Relaxed structures: BaGe3Te4

In BaGe3Te4, every Ba atom was replaced by Ca, Sr or Pb. Each began in the structure of BaGe3Te4, and the atoms and the lattice relaxed within its symmetry.

BaGe3Te4 (Pm), relaxed in HSE06 (VASP):
{"group": "Pm", "cell": {"a": 4.586, "b": 4.305, "c": 13.029, "beta": 97.05}, "sites": [["Ba", "1a", 0.9916, 0, 0.9845], ["Ge", "1a", 0.2845, 0, 0.5212], ["Ge", "1b", 0.0432, 0.5, 0.7564], ["Ge", "1b", 0.5819, 0.5, 0.2899], ["Te", "1a", 0.1866, 0, 0.307], ["Te", "1a", 0.4334, 0, 0.7741], ["Te", "1b", 0.5245, 0.5, 0.081], ["Te", "1b", 0.897, 0.5, 0.548]]}

BaGe3Te4 (Pm), relaxed in rVV10 (VASP):
{"group": "Pm", "cell": {"a": 4.591, "b": 4.411, "c": 13.226, "beta": 98.08}, "sites": [["Ba", "1a", 0.0039, 0, 0.9875], ["Ge", "1a", 0.2813, 0, 0.5216], ["Ge", "1b", 0.028, 0.5, 0.7571], ["Ge", "1b", 0.5918, 0.5, 0.2898], ["Te", "1a", 0.1853, 0, 0.3046], ["Te", "1a", 0.4337, 0, 0.7766], ["Te", "1b", 0.5408, 0.5, 0.0791], ["Te", "1b", 0.8779, 0.5, 0.5457]]}

BaGe3Te4 (Pm), relaxed in r2SCAN-L (VASP):
{"group": "Pm", "cell": {"a": 4.673, "b": 4.337, "c": 12.958, "beta": 96.39}, "sites": [["Ba", "1a", 0.9905, 0, 0.9864], ["Ge", "1a", 0.2866, 0, 0.5196], ["Ge", "1b", 0.0564, 0.5, 0.7617], ["Ge", "1b", 0.5661, 0.5, 0.286], ["Te", "1a", 0.1761, 0, 0.3034], ["Te", "1a", 0.4379, 0, 0.7769], ["Te", "1b", 0.5181, 0.5, 0.0764], ["Te", "1b", 0.911, 0.5, 0.5516]]}

CaGe3Te4 (Pm), relaxed in PBEsol (GPAW):
{"group": "Pm", "cell": {"a": 4.197, "b": 4.232, "c": 12.348, "beta": 99.17}, "sites": [["Ca", "1a", 0.0173, 0, 0.991], ["Ge", "1a", 0.3047, 0, 0.5297], ["Ge", "1b", 0.6365, 0.5, 0.2834], ["Ge", "1b", 0.9807, 0.5, 0.7687], ["Te", "1a", 0.1869, 0, 0.2995], ["Te", "1a", 0.4349, 0, 0.7846], ["Te", "1b", 0.5486, 0.5, 0.06], ["Te", "1b", 0.8331, 0.5, 0.5451]]}

CaGe3Te4 (Pm), relaxed in r2SCAN (VASP):
{"group": "Pm", "cell": {"a": 4.343, "b": 4.279, "c": 12.603, "beta": 98.03}, "sites": [["Ca", "1a", 0.0024, 0, 0.9898], ["Ge", "1a", 0.2881, 0, 0.5248], ["Ge", "1b", 0.02, 0.5, 0.7675], ["Ge", "1b", 0.6058, 0.5, 0.2811], ["Te", "1a", 0.1881, 0, 0.3007], ["Te", "1a", 0.4382, 0, 0.7868], ["Te", "1b", 0.5304, 0.5, 0.0626], ["Te", "1b", 0.8697, 0.5, 0.5488]]}

CaGe3Te4 (Pm), relaxed in r2SCAN-L (VASP):
{"group": "Pm", "cell": {"a": 4.374, "b": 4.297, "c": 12.594, "beta": 97.59}, "sites": [["Ca", "1a", 0.9977, 0, 0.9921], ["Ge", "1a", 0.2911, 0, 0.5217], ["Ge", "1b", 0.0401, 0.5, 0.7707], ["Ge", "1b", 0.5858, 0.5, 0.2794], ["Te", "1a", 0.1708, 0, 0.2974], ["Te", "1a", 0.4507, 0, 0.7885], ["Te", "1b", 0.5214, 0.5, 0.0609], ["Te", "1b", 0.885, 0.5, 0.5515]]}

SrGe3Te4 (Pm), relaxed in PBEsol (GPAW):
{"group": "Pm", "cell": {"a": 4.283, "b": 4.254, "c": 12.639, "beta": 98.64}, "sites": [["Ge", "1a", 0.2955, 0, 0.5272], ["Ge", "1b", 0.6263, 0.5, 0.2885], ["Ge", "1b", 0.9933, 0.5, 0.7615], ["Sr", "1a", 0.0119, 0, 0.9866], ["Te", "1a", 0.19, 0, 0.3044], ["Te", "1a", 0.4328, 0, 0.7781], ["Te", "1b", 0.5489, 0.5, 0.0715], ["Te", "1b", 0.8442, 0.5, 0.5443]]}

SrGe3Te4 (Pm), relaxed in r2SCAN (VASP):
{"group": "Pm", "cell": {"a": 4.487, "b": 4.307, "c": 12.778, "beta": 97.22}, "sites": [["Ge", "1a", 0.2835, 0, 0.5225], ["Ge", "1b", 0.0402, 0.5, 0.7639], ["Ge", "1b", 0.5859, 0.5, 0.2838], ["Sr", "1a", 0.9977, 0, 0.9878], ["Te", "1a", 0.1825, 0, 0.3027], ["Te", "1a", 0.4394, 0, 0.7813], ["Te", "1b", 0.5261, 0.5, 0.0699], ["Te", "1b", 0.8875, 0.5, 0.5501]]}

SrGe3Te4 (Pm), relaxed in rVV10 (VASP):
{"group": "Pm", "cell": {"a": 4.468, "b": 4.4, "c": 12.961, "beta": 98.43}, "sites": [["Ge", "1a", 0.2864, 0, 0.5241], ["Ge", "1b", 0.0149, 0.5, 0.7631], ["Ge", "1b", 0.6062, 0.5, 0.284], ["Sr", "1a", 0.0068, 0, 0.9924], ["Te", "1a", 0.1888, 0, 0.3012], ["Te", "1a", 0.4349, 0, 0.7839], ["Te", "1b", 0.5376, 0.5, 0.0673], ["Te", "1b", 0.8671, 0.5, 0.5461]]}

SrGe3Te4 (Pm), relaxed in r2SCAN-L (VASP):
{"group": "Pm", "cell": {"a": 4.498, "b": 4.32, "c": 12.758, "beta": 96.95}, "sites": [["Ge", "1a", 0.2889, 0, 0.5217], ["Ge", "1b", 0.0432, 0.5, 0.7651], ["Ge", "1b", 0.579, 0.5, 0.2831], ["Sr", "1a", 0.9965, 0, 0.9893], ["Te", "1a", 0.176, 0, 0.3012], ["Te", "1a", 0.4418, 0, 0.7826], ["Te", "1b", 0.5227, 0.5, 0.0684], ["Te", "1b", 0.8946, 0.5, 0.5507]]}

PbGe3Te4 (Pm), relaxed in HSE06 (VASP):
{"group": "Pm", "cell": {"a": 4.514, "b": 4.262, "c": 12.558, "beta": 92.98}, "sites": [["Ge", "1a", 0.2017, 0, 0.4749], ["Ge", "1b", 0.6797, 0.5, 0.7184], ["Ge", "1b", 0.7176, 0.5, 0.2388], ["Pb", "1a", 0.2402, 0, 0.9782], ["Te", "1a", 0.2661, 0, 0.7001], ["Te", "1a", 0.3081, 0, 0.2259], ["Te", "1b", 0.7412, 0.5, 0.941], ["Te", "1b", 0.788, 0.5, 0.4606]]}

PbGe3Te4 (Pm), relaxed in PBEsol (GPAW):
{"group": "Pm", "cell": {"a": 4.373, "b": 4.244, "c": 12.295, "beta": 91.24}, "sites": [["Ge", "1a", 0.2099, 0, 0.4735], ["Ge", "1b", 0.6938, 0.5, 0.7163], ["Ge", "1b", 0.722, 0.5, 0.2342], ["Pb", "1a", 0.2427, 0, 0.9778], ["Te", "1a", 0.2599, 0, 0.7025], ["Te", "1a", 0.2922, 0, 0.2276], ["Te", "1b", 0.7468, 0.5, 0.9442], ["Te", "1b", 0.7754, 0.5, 0.4618]]}

PbGe3Te4 (Pm), relaxed in r2SCAN (VASP):
{"group": "Pm", "cell": {"a": 4.556, "b": 4.272, "c": 12.644, "beta": 93.73}, "sites": [["Ge", "1a", 0.1976, 0, 0.4758], ["Ge", "1b", 0.6763, 0.5, 0.7192], ["Ge", "1b", 0.7152, 0.5, 0.2394], ["Pb", "1a", 0.2436, 0, 0.979], ["Te", "1a", 0.2669, 0, 0.6992], ["Te", "1a", 0.3099, 0, 0.225], ["Te", "1b", 0.7443, 0.5, 0.9401], ["Te", "1b", 0.7888, 0.5, 0.4601]]}

PbGe3Te4 (Pm), relaxed in r2SCAN-L (VASP):
{"group": "Pm", "cell": {"a": 4.59, "b": 4.281, "c": 12.662, "beta": 94.29}, "sites": [["Ge", "1a", 0.1967, 0, 0.4764], ["Ge", "1b", 0.6756, 0.5, 0.7206], ["Ge", "1b", 0.7162, 0.5, 0.2379], ["Pb", "1a", 0.2406, 0, 0.978], ["Te", "1a", 0.2672, 0, 0.7001], ["Te", "1a", 0.3125, 0, 0.2238], ["Te", "1b", 0.7434, 0.5, 0.9418], ["Te", "1b", 0.7905, 0.5, 0.4592]]}

SrGe3Te4 (Pm), held on the lattice of BaGe3Te4, relaxed in HSE06 (VASP):
{"group": "Pm", "cell": {"a": 4.584, "b": 4.306, "c": 13.033, "beta": 97.05}, "sites": [["Ge", "1a", 0.2945, 0, 0.5226], ["Ge", "1b", 0.0385, 0.5, 0.7604], ["Ge", "1b", 0.5869, 0.5, 0.2824], ["Sr", "1a", 0.982, 0, 0.9879], ["Te", "1a", 0.1962, 0, 0.3065], ["Te", "1a", 0.429, 0, 0.7823], ["Te", "1b", 0.5093, 0.5, 0.0704], ["Te", "1b", 0.9062, 0.5, 0.5495]]}

SrGe3Te4 (Pm), held on the lattice of BaGe3Te4, relaxed in PBEsol (GPAW):
{"group": "Pm", "cell": {"a": 4.354, "b": 4.257, "c": 13.05, "beta": 98.23}, "sites": [["Ge", "1a", 0.2968, 0, 0.5257], ["Ge", "1b", 0.624, 0.5, 0.2879], ["Ge", "1b", 0.9959, 0.5, 0.7562], ["Sr", "1a", 0.0005, 0, 0.9854], ["Te", "1a", 0.2005, 0, 0.3097], ["Te", "1a", 0.427, 0, 0.7781], ["Te", "1b", 0.5383, 0.5, 0.0749], ["Te", "1b", 0.8597, 0.5, 0.5441]]}

SrGe3Te4 (Pm), held on the lattice of BaGe3Te4, relaxed in r2SCAN (VASP):
{"group": "Pm", "cell": {"a": 4.682, "b": 4.318, "c": 12.96, "beta": 96.06}, "sites": [["Ge", "1a", 0.2893, 0, 0.5201], ["Ge", "1b", 0.0608, 0.5, 0.7648], ["Ge", "1b", 0.5634, 0.5, 0.2803], ["Sr", "1a", 0.9853, 0, 0.988], ["Te", "1a", 0.179, 0, 0.3034], ["Te", "1a", 0.4399, 0, 0.7832], ["Te", "1b", 0.5075, 0.5, 0.0684], ["Te", "1b", 0.9176, 0.5, 0.5539]]}

SrGe3Te4 (Pm), held on the lattice of BaGe3Te4, relaxed in r2SCAN-L (VASP):
{"group": "Pm", "cell": {"a": 4.662, "b": 4.338, "c": 12.987, "beta": 96.63}, "sites": [["Ge", "1a", 0.2886, 0, 0.52], ["Ge", "1b", 0.0534, 0.5, 0.7642], ["Ge", "1b", 0.57, 0.5, 0.2802], ["Sr", "1a", 0.9875, 0, 0.9903], ["Te", "1a", 0.1825, 0, 0.3024], ["Te", "1a", 0.4365, 0, 0.7849], ["Te", "1b", 0.5108, 0.5, 0.0679], ["Te", "1b", 0.9134, 0.5, 0.5522]]}
